Relaxed structures: Ta4NbC5

A uniaxial stress strained Ta4NbC5 along [0001]. Positive strain is tensile. Indices refer to the conventional cell of the ordered crystal (R-3m). On the cubic axes of the simpler crystal in which Nb and Ta aren't told apart, [0001] is of the type <111>. The atoms and the rest of the lattice relaxed, so that the only stress is the imposed one.

Ta4NbC5 (R-3m), relaxed in AM05 (SIESTA):
{"group": "R-3m", "cell": {"a": 3.14, "c": 38.451}, "sites": [["C", "3b", 0, 0, 0.5], ["C", "6c", 0, 0, 0.1], ["C", "6c", 0, 0, 0.2995], ["Nb", "3a", 0, 0, 0], ["Ta", "6c", 0, 0, 0.1999], ["Ta", "6c", 0, 0, 0.4]]}

Ta4NbC5 (R-3m), -1% uniaxial strain along [0001], relaxed in PBE (VASP):
{"group": "R-3m", "cell": {"a": 3.177, "c": 38.402}, "sites": [["C", "3b", 0, 0, 0.5], ["C", "6c", 0, 0, 0.1], ["C", "6c", 0, 0, 0.2996], ["Nb", "3a", 0, 0, 0], ["Ta", "6c", 0, 0, 0.1999], ["Ta", "6c", 0, 0, 0.3999]]}

Ta4NbC5 (R-3m), -1% uniaxial strain along [0001], relaxed in AM05 (SIESTA):
{"group": "R-3m", "cell": {"a": 3.148, "c": 38.067}, "sites": [["C", "3b", 0, 0, 0.5], ["C", "6c", 0, 0, 0.1], ["C", "6c", 0, 0, 0.2995], ["Nb", "3a", 0, 0, 0], ["Ta", "6c", 0, 0, 0.1999], ["Ta", "6c", 0, 0, 0.3999]]}

Ta4NbC5 (R-3m), -2% uniaxial strain along [0001], relaxed in PBE (VASP):
{"group": "R-3m", "cell": {"a": 3.185, "c": 38.014}, "sites": [["C", "3b", 0, 0, 0.5], ["C", "6c", 0, 0, 0.1], ["C", "6c", 0, 0, 0.2996], ["Nb", "3a", 0, 0, 0], ["Ta", "6c", 0, 0, 0.1999], ["Ta", "6c", 0, 0, 0.3999]]}

Ta4NbC5 (R-3m), -2% uniaxial strain along [0001], relaxed in AM05 (SIESTA):
{"group": "R-3m", "cell": {"a": 3.157, "c": 37.683}, "sites": [["C", "3b", 0, 0, 0.5], ["C", "6c", 0, 0, 0.1], ["C", "6c", 0, 0, 0.2995], ["Nb", "3a", 0, 0, 0], ["Ta", "6c", 0, 0, 0.1999], ["Ta", "6c", 0, 0, 0.3999]]}

Ta4NbC5 (R-3m), -3% uniaxial strain along [0001], relaxed in PBE (VASP):
{"group": "R-3m", "cell": {"a": 3.195, "c": 37.626}, "sites": [["C", "3b", 0, 0, 0.5], ["C", "6c", 0, 0, 0.1], ["C", "6c", 0, 0, 0.2997], ["Nb", "3a", 0, 0, 0], ["Ta", "6c", 0, 0, 0.1999], ["Ta", "6c", 0, 0, 0.3998]]}

Ta4NbC5 (R-3m), -3% uniaxial strain along [0001], relaxed in AM05 (SIESTA):
{"group": "R-3m", "cell": {"a": 3.166, "c": 37.298}, "sites": [["C", "3b", 0, 0, 0.5], ["C", "6c", 0, 0, 0.1], ["C", "6c", 0, 0, 0.2995], ["Nb", "3a", 0, 0, 0], ["Ta", "6c", 0, 0, 0.1999], ["Ta", "6c", 0, 0, 0.3999]]}

Ta4NbC5 (R-3m), -3% uniaxial strain along [0001], other dimensions held, relaxed in PBE (VASP):
{"group": "R-3m", "cell": {"a": 3.168, "c": 37.626}, "sites": [["C", "3b", 0, 0, 0.5], ["C", "6c", 0, 0, 0.1], ["C", "6c", 0, 0, 0.2997], ["Nb", "3a", 0, 0, 0], ["Ta", "6c", 0, 0, 0.1999], ["Ta", "6c", 0, 0, 0.3998]]}

Ta4NbC5 (R-3m), -3% uniaxial strain along [0001], other dimensions held, relaxed in AM05 (SIESTA):
{"group": "R-3m", "cell": {"a": 3.14, "c": 37.298}, "sites": [["C", "3b", 0, 0, 0.5], ["C", "6c", 0, 0, 0.1], ["C", "6c", 0, 0, 0.2996], ["Nb", "3a", 0, 0, 0], ["Ta", "6c", 0, 0, 0.1999], ["Ta", "6c", 0, 0, 0.3999]]}
